Relaxed structures: VPd3Cu2

In VPd3Cu2, every Pd atom was replaced by Zn, Ag or Au. Each began in the structure of VPd3Cu2, and the atoms and the lattice relaxed within its symmetry.

VPd3Cu2 (P4/mmm), relaxed in LDA (VASP):
{"group": "P4/mmm", "cell": {"a": 2.709, "c": 10.526}, "sites": [["Cu", "2g", 0, 0, 0.3383], ["Pd", "1d", 0.5, 0.5, 0.5], ["Pd", "2h", 0.5, 0.5, 0.1693], ["V", "1a", 0, 0, 0]]}

VPd3Cu2 (P4/mmm), relaxed in MS-PBEl (VASP):
{"group": "P4/mmm", "cell": {"a": 2.736, "c": 10.71}, "sites": [["Cu", "2g", 0, 0, 0.3388], ["Pd", "1d", 0.5, 0.5, 0.5], ["Pd", "2h", 0.5, 0.5, 0.1693], ["V", "1a", 0, 0, 0]]}

VPd3Cu2 (P4/mmm), relaxed in HSE06 (our DFT code):
{"group": "P4/mmm", "cell": {"a": 2.749, "c": 10.801}, "sites": [["Cu", "2g", 0, 0, 0.3374], ["Pd", "1d", 0.5, 0.5, 0.5], ["Pd", "2h", 0.5, 0.5, 0.1667], ["V", "1a", 0, 0, 0]]}

VPd3Cu2 (P4/mmm), relaxed in HISS+SOC (our DFT code):
{"group": "P4/mmm", "cell": {"a": 2.819, "c": 10.394}, "sites": [["Cu", "2g", 0, 0, 0.3392], ["Pd", "1d", 0.5, 0.5, 0.5], ["Pd", "2h", 0.5, 0.5, 0.1703], ["V", "1a", 0, 0, 0]]}

VZn3Cu2 (P4/mmm), relaxed in LDA (VASP):
{"group": "P4/mmm", "cell": {"a": 2.582, "c": 10.937}, "sites": [["Cu", "2g", 0, 0, 0.3386], ["V", "1a", 0, 0, 0], ["Zn", "1d", 0.5, 0.5, 0.5], ["Zn", "2h", 0.5, 0.5, 0.1762]]}

VZn3Cu2 (P4/mmm), relaxed in r2SCAN (our DFT code):
{"group": "P4/mmm", "cell": {"a": 2.626, "c": 11.073}, "sites": [["Cu", "2g", 0, 0, 0.3389], ["V", "1a", 0, 0, 0], ["Zn", "1d", 0.5, 0.5, 0.5], ["Zn", "2h", 0.5, 0.5, 0.1768]]}

VZn3Cu2 (P4/mmm), relaxed in MS-PBEl (VASP):
{"group": "P4/mmm", "cell": {"a": 2.634, "c": 11.082}, "sites": [["Cu", "2g", 0, 0, 0.339], ["V", "1a", 0, 0, 0], ["Zn", "1d", 0.5, 0.5, 0.5], ["Zn", "2h", 0.5, 0.5, 0.1757]]}

VZn3Cu2 (P4/mmm), relaxed in HSE06 (our DFT code):
{"group": "P4/mmm", "cell": {"a": 2.642, "c": 11.309}, "sites": [["Cu", "2g", 0, 0, 0.3376], ["V", "1a", 0, 0, 0], ["Zn", "1d", 0.5, 0.5, 0.5], ["Zn", "2h", 0.5, 0.5, 0.1736]]}

VZn3Cu2 (P4/mmm), relaxed in HISS+SOC (our DFT code):
{"group": "P4/mmm", "cell": {"a": 2.644, "c": 11.201}, "sites": [["Cu", "2g", 0, 0, 0.3376], ["V", "1a", 0, 0, 0], ["Zn", "1d", 0.5, 0.5, 0.5], ["Zn", "2h", 0.5, 0.5, 0.1739]]}

VAg3Cu2 (P4/mmm), not the ground state, relaxed in LDA (VASP) (doubtful):
{"group": "P4/mmm", "cell": {"a": 2.662, "c": 11.702}, "sites": [["Ag", "1d", 0.5, 0.5, 0.5], ["Ag", "2h", 0.5, 0.5, 0.1758], ["Cu", "2g", 0, 0, 0.3383], ["V", "1a", 0, 0, 0]]}

VAg3Cu2 (P4/mmm), not the ground state, relaxed in r2SCAN (our DFT code) (doubtful):
{"group": "P4/mmm", "cell": {"a": 2.707, "c": 11.99}, "sites": [["Ag", "1d", 0.5, 0.5, 0.5], ["Ag", "2h", 0.5, 0.5, 0.1762], ["Cu", "2g", 0, 0, 0.3384], ["V", "1a", 0, 0, 0]]}

VAg3Cu2 (P4/mmm), not the ground state, relaxed in HSE06 (our DFT code) (doubtful):
{"group": "P4/mmm", "cell": {"a": 2.717, "c": 12.164}, "sites": [["Ag", "1d", 0.5, 0.5, 0.5], ["Ag", "2h", 0.5, 0.5, 0.1742], ["Cu", "2g", 0, 0, 0.3374], ["V", "1a", 0, 0, 0]]}

VAg3Cu2 (P4/mmm), not the ground state, relaxed in HISS+SOC (our DFT code) (doubtful):
{"group": "P4/mmm", "cell": {"a": 2.77, "c": 11.928}, "sites": [["Ag", "1d", 0.5, 0.5, 0.5], ["Ag", "2h", 0.5, 0.5, 0.1758], ["Cu", "2g", 0, 0, 0.3382], ["V", "1a", 0, 0, 0]]}

VAu3Cu2 (P4/mmm), not the ground state, relaxed in LDA (VASP) (doubtful):
{"group": "P4/mmm", "cell": {"a": 2.747, "c": 11.2}, "sites": [["Au", "1d", 0.5, 0.5, 0.5], ["Au", "2h", 0.5, 0.5, 0.1706], ["Cu", "2g", 0, 0, 0.3367], ["V", "1a", 0, 0, 0]]}

VAu3Cu2 (P4/mmm), not the ground state, relaxed in r2SCAN (our DFT code) (doubtful):
{"group": "P4/mmm", "cell": {"a": 2.825, "c": 11.101}, "sites": [["Au", "1d", 0.5, 0.5, 0.5], ["Au", "2h", 0.5, 0.5, 0.1705], ["Cu", "2g", 0, 0, 0.3366], ["V", "1a", 0, 0, 0]]}

VAu3Cu2 (P4/mmm), not the ground state, relaxed in HSE06 (our DFT code) (doubtful):
{"group": "P4/mmm", "cell": {"a": 2.788, "c": 11.499}, "sites": [["Au", "1d", 0.5, 0.5, 0.5], ["Au", "2h", 0.5, 0.5, 0.1683], ["Cu", "2g", 0, 0, 0.3354], ["V", "1a", 0, 0, 0]]}

VAu3Cu2 (P4/mmm), not the ground state, relaxed in HISS+SOC (our DFT code) (doubtful):
{"group": "P4/mmm", "cell": {"a": 2.796, "c": 11.447}, "sites": [["Au", "1d", 0.5, 0.5, 0.5], ["Au", "2h", 0.5, 0.5, 0.1701], ["Cu", "2g", 0, 0, 0.3368], ["V", "1a", 0, 0, 0]]}

VAu3Cu2 (P4/mmm), held on the lattice of VPd3Cu2, relaxed in PBEsol (our DFT code):
{"group": "P4/mmm", "cell": {"a": 2.73, "c": 10.644}, "sites": [["Au", "1d", 0.5, 0.5, 0.5], ["Au", "2h", 0.5, 0.5, 0.1719], ["Cu", "2g", 0, 0, 0.3371], ["V", "1a", 0, 0, 0]]}

VAu3Cu2 (P4/mmm), held on the lattice of VPd3Cu2, relaxed in LDA (VASP):
{"group": "P4/mmm", "cell": {"a": 2.709, "c": 10.526}, "sites": [["Au", "1d", 0.5, 0.5, 0.5], ["Au", "2h", 0.5, 0.5, 0.1723], ["Cu", "2g", 0, 0, 0.3373], ["V", "1a", 0, 0, 0]]}

VAu3Cu2 (P4/mmm), held on the lattice of VPd3Cu2, relaxed in r2SCAN (our DFT code):
{"group": "P4/mmm", "cell": {"a": 2.75, "c": 10.685}, "sites": [["Au", "1d", 0.5, 0.5, 0.5], ["Au", "2h", 0.5, 0.5, 0.1725], ["Cu", "2g", 0, 0, 0.3373], ["V", "1a", 0, 0, 0]]}

VAu3Cu2 (P4/mmm), held on the lattice of VPd3Cu2, relaxed in HSE06 (our DFT code):
{"group": "P4/mmm", "cell": {"a": 2.748, "c": 10.806}, "sites": [["Au", "1d", 0.5, 0.5, 0.5], ["Au", "2h", 0.5, 0.5, 0.1713], ["Cu", "2g", 0, 0, 0.3367], ["V", "1a", 0, 0, 0]]}

VAu3Cu2 (P4/mmm), held on the lattice of VPd3Cu2, relaxed in HISS+SOC (our DFT code):
{"group": "P4/mmm", "cell": {"a": 2.818, "c": 10.409}, "sites": [["Au", "1d", 0.5, 0.5, 0.5], ["Au", "2h", 0.5, 0.5, 0.1736], ["Cu", "2g", 0, 0, 0.338], ["V", "1a", 0, 0, 0]]}
